HfTa3Nb4 (P4/mmm)

The starting structure is a calculated one from the Alexandria database (agm006061126).

Method
Our DFT code relaxed the cell in PBEsol, with our DFT code's soft PAW datasets, plane waves to 420 eV, Gaussian smearing of 0.1 eV. A copy was also relaxed with the hybrid HSE06 (our DFT code).

Computing times, on virtual CPUs of a shared Intel Xeon server
Method | k-points | One run
PBEsol (our DFT code) | 8×8×5 | 60 s on 1 CPU
r2SCAN (our DFT code) | 8×8×5 | 90 s on 1 CPU
r2SCAN-L (VASP) | 8×8×5 | not given
HISS (our DFT code) | 7×7×4 | 1.7 min on 4 CPUs
HSE06 (our DFT code) | 7×7×4 | 95 s on 4 CPUs
One run is the wall time to compute the 8-atom cell from scratch, at fixed geometry with those k-points, plus any analysis of its bands, orbitals and charges, which differs between methods.

The resistivity is only the part that phonons cause in a perfect, ordered crystal, by the Boltzmann equation with harmonic phonons and no thermal expansion. In tests, half of 74 compounds measured 1.1 to 2 times r2SCAN's value, or 1.2 to 2.1 times PBEsol's, in part from their defects. A quarter measured more, carbides often several times as much, and a few about a third less than was computed. Spin-orbit coupling is left out, and can matter with Hf or Ta: in tests with Ta, W, Re, Ir and Pt, leaving it out put the resistivity 4 to 36% low. With a mean free path under about 3 nm a real metal's resistivity begins to saturate. That is left out, and may be why PBEsol puts titanium's and vanadium's about 25% high. The mean over directions is the inverse of the mean conductivity, and is near a polycrystal's value. HSE06 tends to make a metal's bands too wide and its moments too large, so a GGA is often nearer to measurement.

Structure
The crystal is tetragonal, P4/mmm (No. 123), with a = 4.662 Å, c = 6.623 Å. Its sites are Nb 4i (0, 1/2, 0.257); Hf 1a (0, 0, 0); Ta 1b (0, 0, 1/2), 1c (1/2, 1/2, 0), 1d (1/2, 1/2, 1/2).

Properties
Property | PBEsol | HSE06
Formation energy (eV/atom) | 0.037 | 0.060
Volume per atom (Å³) | 17.99 | 18.48
Resistivity from phonons at 300 K (mean over directions), in μΩ cm | 28.5 | n/a
Bulk modulus (GPa) | 177 | n/a

It has no band gap in PBEsol, and the states at the Fermi level are mainly Nb d and Ta d. It has none in HISS or HSE06 either.

Stability
At 0 K, PBEsol finds no imaginary vibration in a supercell of 144 atoms. In PBEsol it is unstable against its elements.